Tetragonal Fe5Ga2Ge from first principles

This crystal was modelled from Fe5Si3 (Im-3m) by replacing 33.3% of the Si by Ge in an ordered pattern, then replacing Si by Ga.

Method
Structure relaxed by PBEsol in the program GPAW. Relaxed separately: the machine-learned potential SevenNet-0.

Computing times, on virtual CPUs of a shared Intel Xeon server
Method | k-points | One run
PBEsol (GPAW) | 9×9×9 | 3.7 min on 8 CPUs
SevenNet-0 | n/a | under 1 s on 1 CPU
PBEsol+DMFT (w2dynamics) | 10×10×10 | not given
One run is the wall time to compute the 8-atom cell from scratch, at fixed geometry with those k-points, plus any analysis of its bands, orbitals and charges, which differs between methods. DMFT's k-points and times are for primitive cells, which can have fewer atoms, and one run covers its bands and all the iterations of its loop.

The density of states is a broadened average over interpolated bands, and can be 20% or more from the value at the Fermi level itself. Bulk Fe5Ga2Ge was computed with parallel spins. At its relaxed geometry under PBEsol, one antiparallel start ends about 90 meV per magnetic atom higher, and no other order was tried.

Properties
Property | PBEsol | SevenNet-0
Formation energy (eV/atom) | −0.115 | −0.130
Spin moment per atom (μB) | 0.46 | n/a
Volume per atom (Å³) | 11.40 | 12.18
Bulk modulus (GPa) | n/a | 163
Density of states at E_F (states/eV per atom) | 0.96 | n/a

It has no band gap in PBEsol, and the states at the Fermi level are mainly Fe d. Dynamical mean-field theory (PBEsol+DMFT in w2dynamics; U = 6.6 eV and J = 0.82 eV on Fe d) describes the paramagnet at 600 K. Such results depend on U and J. The paramagnet is a metal whose carriers scatter off the localised d electrons of Fe, so no mass enhancement is given. It has unscreened d moments of up to 2.3 μB.

Stability
At 0 K, SevenNet-0 finds no imaginary vibration in a supercell of 64 atoms.

Structure
{"space_group": "I4/mmm (No. 139)", "abc_angstrom": [5.684, 5.684, 5.646], "angles": [90, 90, 90], "sites": [["Ge", "2b", 0, 0, 0.5], ["Ga", "4c", 0, 0.5, 0], ["Fe", "2a", 0, 0, 0], ["Fe", "8f", 0.25, 0.25, 0.25]]}